Crystal record: Fe5Rh2Pd3 (P4/mmm)

Fe5Rh2Pd3 was built from Fe5Co2Ni3 (P4/mmm; itself made from NiFe by substitution) by replacing Ni by Pd, then replacing Co by Rh.

How was it computed?
Structure relaxed by PBE in a DFT program. Also run on that structure: r2SCAN+rVV10. Relaxed separately: the machine-learned potential PET-OMat-S.

Computing times, on virtual CPUs of a shared Intel Xeon (Granite Rapids) server
Method | k-points | One run
PBE | 12×12×2 | 75 s on 6 CPUs
r2SCAN+rVV10 | 12×12×2 | 1.8 min on 4 CPUs
PET-OMat-S | n/a | under 1 s on 1 CPU
One run is the wall time to compute the 10-atom cell from scratch, at fixed geometry with those k-points, plus any analysis of its bands, orbitals and charges, which differs between methods.

The density of states is a broadened average over interpolated bands, and can be 20% or more from the value at the Fermi level itself. Bulk Fe5Rh2Pd3 was computed with parallel spins. At its relaxed geometry under PBE, the lower of two antiparallel starts ends within 15 meV per magnetic atom, so the true order is left open.

Where are the atoms?
The crystal is tetragonal (P4/mmm). Its primitive cell in fractional coordinates:
a, b, c = 2.719, 2.719, 18.49 Å; α, β, γ = 90°, 90°, 90°
Fe 0 0 0.7037
Fe 0 0 0.898
Fe 0 0 0.102
Fe 0 0 0.2963
Fe 0 0 0.5
Rh 0.5 0.5 0.801
Rh 0.5 0.5 0.199
Pd 0.5 0.5 0
Pd 0.5 0.5 0.3986
Pd 0.5 0.5 0.6014

What is known of its stability?
At 0 K, PET-OMat-S finds no imaginary vibration at the zone centre.

What does the calculation predict?
Property | PBE | PET-OMat-S | r2SCAN+rVV10
Formation energy (eV/atom) | −0.031 | −0.041 | n/a
Spin moment per atom (μB) | 1.68 | n/a | 1.84
Volume per atom (Å³) | 13.67 | 13.58 | n/a
Bulk modulus (GPa) | n/a | 143 | n/a
Density of states within 0.4 eV of E_F (states/eV per atom) | 1.02 | n/a | 0.77

It has no band gap in PBE, and the states at the Fermi level are mainly Fe d and Rh d.